Crystal record: MgPtCu2 (P4/mmm)

MgPtCu2 was built from MgRhCu2 (P4/mmm) by replacing Rh by Pt.

Method
Structure relaxed by r2SCAN in our DFT code. Relaxed separately: PBEsol (our DFT code).

Computing times, on virtual CPUs of a shared AMD EPYC server
Method | k-points | One run
r2SCAN (our DFT code) | 11×11×10 | 31 s on 1 CPU
PBEsol (our DFT code) | 11×11×10 | 26 s on 1 CPU
SCAN (VASP) | 11×11×10 | not given
TM (VASP) | 11×11×10 | not given
HSE06 (our DFT code) | 9×9×8 | 32 s on 4 CPUs
HISS (our DFT code) | 9×9×8 | 30 s on 4 CPUs
One run is the wall time to compute the 4-atom cell from scratch, at fixed geometry with those k-points, plus any analysis of its bands, orbitals and charges, which differs between methods.

The plasma energy is the unscreened one, from the bands' slopes on the Fermi surface, which was sampled on a fine grid of its own, and not on the k-mesh. It is not the plasmon's energy, which is shifted by transitions between bands. Among metals that have been measured, Drude fits to optical data mostly come within 10% of such values for simple and noble metals. They are up to about 40% lower for transition metals and their compounds, and lower still for strongly correlated ones. The mean over directions is a root mean square. Spin-orbit coupling can matter with Pt: in tests on metals with 5d elements, it lowered the plasma energy by 5% typically and 17% at most. The resistivity is only the part that phonons cause in a perfect, ordered crystal, by the Boltzmann equation with harmonic phonons and no thermal expansion. In tests, half of 74 compounds measured 1.1 to 2 times r2SCAN's value, or 1.2 to 2.1 times PBEsol's, in part from their defects. A quarter measured more, carbides often several times as much, and a few about a third less than was computed. Spin-orbit coupling is left out, and can matter with Pt: in tests with Ta, W, Re, Ir and Pt, leaving it out put the resistivity 4 to 36% low. The mean over directions is the inverse of the mean conductivity, and is near a polycrystal's value.

Structure
The crystal is tetragonal (P4/mmm). Its primitive cell in JSON:
{"lattice_angstrom": [[3.7677, 0.0, 0.0], [0.0, 3.7677, 0.0], [0.0, 0.0, 3.8159]], "species": ["Mg", "Cu", "Cu", "Pt"], "fractional": [[0.0, 0.0, 0.0], [0.0, 0.5, 0.5], [0.5, 0.0, 0.5], [0.5, 0.5, 0.0]]}

Properties
Property | Method and value
Formation energy (eV/atom) | r2SCAN gives −0.395, PBEsol gives −0.363
Volume per atom (Å³) | r2SCAN gives 13.54, PBEsol gives 13.39
Resistivity from phonons at 300 K (mean over directions), in μΩ cm | r2SCAN gives 4.16, PBEsol gives 4.03
Drude plasma energy (mean over directions), in eV | r2SCAN gives 6.05, PBEsol gives 5.89

It has no band gap in r2SCAN. It has none in HSE06 or HISS either.

Stability
At 0 K, r2SCAN finds no imaginary vibration in a supercell of 256 atoms.